Crystal record: AgSeO3 (P21/m)

The starting structure is a calculated one from the Alexandria database (agm003707253).

We optimised the atoms and lattice with plane-wave r2SCAN+D3(BJ) in our DFT code, keeping the symmetry. We then ran the hybrid HSE06+D3(BJ) (our DFT code) and the hybrid HSE03 (our DFT code) on the result. For comparison we relaxed it with rVV10 (our DFT code).

Computing times, on virtual CPUs of a shared AMD EPYC server
Method | k-points | One run
r2SCAN+D3(BJ) (our DFT code) | 9×6×4 | 60 s on 1 CPU
r2SCAN+D3(BJ) (VASP) | 9×6×4 | not given
rVV10 (our DFT code) | 9×6×4 | 39 s on 1 CPU
r2SCAN+rVV10 (our DFT code) | 9×6×4 | 40 s on 1 CPU
HSE06+D3(BJ) (our DFT code) | 9×6×4 | 85 s on 4 CPUs
HSE03 (our DFT code) | 9×6×4 | 85 s on 4 CPUs
One run is the wall time to compute the 10-atom cell from scratch, at fixed geometry with those k-points, plus any analysis of its bands, orbitals and charges, which differs between methods.

HSE06+D3(BJ) tends to make a metal's bands too wide and its moments too large, so a GGA is often nearer to measurement. HSE03 tends to make a metal's bands too wide and its moments too large, so a GGA is often nearer to measurement. HSE03 is the screened hybrid HSE with about the range that was first printed for it, which is shorter than HSE06's. The density of states is a broadened average over interpolated bands, and can be 20% or more from the value at the Fermi level itself.

{"space_group": "P21/m (No. 11)", "abc_angstrom": [3.566, 5.347, 7.366], "angles": [90, 96.91, 90], "sites": [["O", "2e", 0.7693, 0.25, 0.0119], ["O", "4f", 0.2947, 0.0034, 0.6725], ["Se", "2e", 0.5334, 0.25, 0.1893], ["Ag", "2e", 0.2022, 0.75, 0.3352]]}

Formation energy (eV/atom): r2SCAN+D3(BJ) gives −0.472, rVV10 gives −0.529
Volume per atom (Å³): r2SCAN+D3(BJ) gives 13.94, rVV10 gives 14.65
Density of states at E_F (states/eV per atom): r2SCAN+D3(BJ) gives 0.66, HSE06+D3(BJ) gives 0.37, rVV10 gives 0.71, HSE03 gives 0.46
Highest phonon at Γ (cm⁻¹): rVV10 gives 787

It has no band gap in r2SCAN+D3(BJ), and the states at the Fermi level are mainly O p and Ag d. It has none in HSE06+D3(BJ) or HSE03 either.

At 0 K, rVV10 finds almost no stiffness against one strain.